Relaxed structures: TiN

A uniaxial stress strained TiN along [110]. Positive strain is tensile. The atoms and the rest of the lattice relaxed, so that the only stress is the imposed one.

TiN (Fm-3m), -1.2% uniaxial strain along [110], relaxed in PBEsol (our DFT code):
{"group": "Immm", "cell": {"a": 2.937, "b": 2.985, "c": 4.212}, "sites": [["N", "2c", 0, 0, 0.5], ["Ti", "2a", 0, 0, 0]]}

TiN (Fm-3m), -1.2% uniaxial strain along [110], relaxed in PBE (VASP):
{"group": "Immm", "cell": {"a": 2.971, "b": 3.018, "c": 4.261}, "sites": [["N", "2c", 0, 0, 0.5], ["Ti", "2a", 0, 0, 0]]}

TiN (Fm-3m), -1.2% uniaxial strain along [110], relaxed in r2SCAN (our DFT code):
{"group": "Immm", "cell": {"a": 2.957, "b": 3.004, "c": 4.241}, "sites": [["N", "2c", 0, 0, 0.5], ["Ti", "2a", 0, 0, 0]]}

TiN (Fm-3m), -2.4% uniaxial strain along [110], relaxed in PBEsol (our DFT code):
{"group": "Immm", "cell": {"a": 2.901, "b": 2.997, "c": 4.219}, "sites": [["N", "2c", 0, 0, 0.5], ["Ti", "2a", 0, 0, 0]]}

TiN (Fm-3m), -2.4% uniaxial strain along [110], relaxed in PBE (VASP):
{"group": "Immm", "cell": {"a": 2.935, "b": 3.031, "c": 4.268}, "sites": [["N", "2c", 0, 0, 0.5], ["Ti", "2a", 0, 0, 0]]}

TiN (Fm-3m), -2.4% uniaxial strain along [110], relaxed in r2SCAN (our DFT code):
{"group": "Immm", "cell": {"a": 2.921, "b": 3.016, "c": 4.249}, "sites": [["N", "2c", 0, 0, 0.5], ["Ti", "2a", 0, 0, 0]]}

TiN (Fm-3m), -3.6% uniaxial strain along [110], relaxed in PBEsol (our DFT code):
{"group": "Immm", "cell": {"a": 2.866, "b": 3.012, "c": 4.224}, "sites": [["N", "2c", 0, 0, 0.5], ["Ti", "2a", 0, 0, 0]]}

TiN (Fm-3m), -3.6% uniaxial strain along [110], relaxed in PBE (VASP):
{"group": "Immm", "cell": {"a": 2.899, "b": 3.044, "c": 4.276}, "sites": [["N", "2c", 0, 0, 0.5], ["Ti", "2a", 0, 0, 0]]}

TiN (Fm-3m), -3.6% uniaxial strain along [110], relaxed in r2SCAN (our DFT code):
{"group": "Immm", "cell": {"a": 2.885, "b": 3.029, "c": 4.256}, "sites": [["N", "2c", 0, 0, 0.5], ["Ti", "2a", 0, 0, 0]]}

TiN (Fm-3m), -3.6% uniaxial strain along [110], other dimensions held, relaxed in PBEsol (our DFT code):
{"group": "Immm", "cell": {"a": 2.866, "b": 2.973, "c": 4.204}, "sites": [["N", "2c", 0, 0, 0.5], ["Ti", "2a", 0, 0, 0]]}

TiN (Fm-3m), -3.6% uniaxial strain along [110], other dimensions held, relaxed in PBE (VASP):
{"group": "Immm", "cell": {"a": 2.899, "b": 3.007, "c": 4.252}, "sites": [["N", "2c", 0, 0, 0.5], ["Ti", "2a", 0, 0, 0]]}

TiN (Fm-3m), -3.6% uniaxial strain along [110], other dimensions held, relaxed in r2SCAN (our DFT code):
{"group": "Immm", "cell": {"a": 2.885, "b": 2.993, "c": 4.233}, "sites": [["N", "2c", 0, 0, 0.5], ["Ti", "2a", 0, 0, 0]]}
